Relaxed structures: Al8P7As

Biaxial strain was applied to Al8P7As in the (010) plane. Positive strain is tensile. Indices refer to the conventional cell of the ordered crystal (Cm). On the hexagonal axes of the simpler crystal in which P and As aren't told apart, (010) is of the type {11-20}. The atoms and the rest of the lattice relaxed, so that the only stress is the imposed one.

Al8P7As (Cm), -1% biaxial strain in the (010) plane, relaxed in PBEsol (VASP):
{"group": "Cm", "cell": {"a": 13.211, "b": 3.897, "c": 13.273, "beta": 99.64}, "sites": [["Al", "2a", 0.1503, 0, 0.3567], ["Al", "2a", 0.1511, 0.5, 0.6011], ["Al", "2a", 0.1516, 0.5, 0.1105], ["Al", "2a", 0.1541, 0, 0.8657], ["Al", "2a", 0.348, 0.5, 0.6398], ["Al", "2a", 0.3485, 0, 0.391], ["Al", "2a", 0.3497, 0.5, 0.142], ["Al", "2a", 0.351, 0, 0.8939], ["As", "2a", 0.0878, 0.5, 0.7646], ["P", "2a", 0.0836, 0, 0.5114], ["P", "2a", 0.0847, 0.5, 0.2651], ["P", "2a", 0.086, 0, 0.019], ["P", "2a", 0.4086, 0, 0.7341], ["P", "2a", 0.4139, 0.5, 0.4839], ["P", "2a", 0.4148, 0, 0.235], ["P", "2a", 0.4163, 0.5, 0.9862]]}

Al8P7As (Cm), +1% biaxial strain in the (010) plane, relaxed in PBEsol (VASP):
{"group": "Cm", "cell": {"a": 13.478, "b": 3.849, "c": 13.541, "beta": 99.64}, "sites": [["Al", "2a", 0.1503, 0, 0.3571], ["Al", "2a", 0.1512, 0.5, 0.6017], ["Al", "2a", 0.1515, 0.5, 0.1108], ["Al", "2a", 0.154, 0, 0.8659], ["Al", "2a", 0.348, 0.5, 0.6395], ["Al", "2a", 0.3486, 0, 0.3906], ["Al", "2a", 0.3497, 0.5, 0.1417], ["Al", "2a", 0.3508, 0, 0.8935], ["As", "2a", 0.0868, 0.5, 0.7633], ["P", "2a", 0.0829, 0, 0.5101], ["P", "2a", 0.0839, 0.5, 0.2637], ["P", "2a", 0.0851, 0, 0.0174], ["P", "2a", 0.4095, 0, 0.7356], ["P", "2a", 0.4149, 0.5, 0.4853], ["P", "2a", 0.4157, 0, 0.2364], ["P", "2a", 0.4171, 0.5, 0.9876]]}

Al8P7As (Cm), +2% biaxial strain in the (010) plane, relaxed in PBEsol (VASP):
{"group": "Cm", "cell": {"a": 13.611, "b": 3.829, "c": 13.675, "beta": 99.64}, "sites": [["Al", "2a", 0.1501, 0, 0.3573], ["Al", "2a", 0.1512, 0.5, 0.6019], ["Al", "2a", 0.1514, 0.5, 0.1109], ["Al", "2a", 0.1539, 0, 0.866], ["Al", "2a", 0.3481, 0.5, 0.6394], ["Al", "2a", 0.3487, 0, 0.3905], ["Al", "2a", 0.3498, 0.5, 0.1416], ["Al", "2a", 0.3508, 0, 0.8933], ["As", "2a", 0.0864, 0.5, 0.7628], ["P", "2a", 0.0825, 0, 0.5095], ["P", "2a", 0.0835, 0.5, 0.2631], ["P", "2a", 0.0846, 0, 0.0167], ["P", "2a", 0.41, 0, 0.7361], ["P", "2a", 0.4153, 0.5, 0.4859], ["P", "2a", 0.4162, 0, 0.2369], ["P", "2a", 0.4175, 0.5, 0.9881]]}

Al8P7As (Cm), +2% biaxial strain in the (010) plane, other dimensions held, relaxed in PBEsol (VASP):
{"group": "Cm", "cell": {"a": 13.611, "b": 3.872, "c": 13.675, "beta": 99.64}, "sites": [["Al", "2a", 0.15, 0, 0.3571], ["Al", "2a", 0.151, 0.5, 0.6017], ["Al", "2a", 0.1512, 0.5, 0.1107], ["Al", "2a", 0.1537, 0, 0.8658], ["Al", "2a", 0.3482, 0.5, 0.6396], ["Al", "2a", 0.3489, 0, 0.3906], ["Al", "2a", 0.35, 0.5, 0.1417], ["Al", "2a", 0.351, 0, 0.8935], ["As", "2a", 0.0865, 0.5, 0.7632], ["P", "2a", 0.0827, 0, 0.5099], ["P", "2a", 0.0837, 0.5, 0.2635], ["P", "2a", 0.0848, 0, 0.0171], ["P", "2a", 0.4098, 0, 0.7357], ["P", "2a", 0.4152, 0.5, 0.4855], ["P", "2a", 0.416, 0, 0.2365], ["P", "2a", 0.4173, 0.5, 0.9878]]}
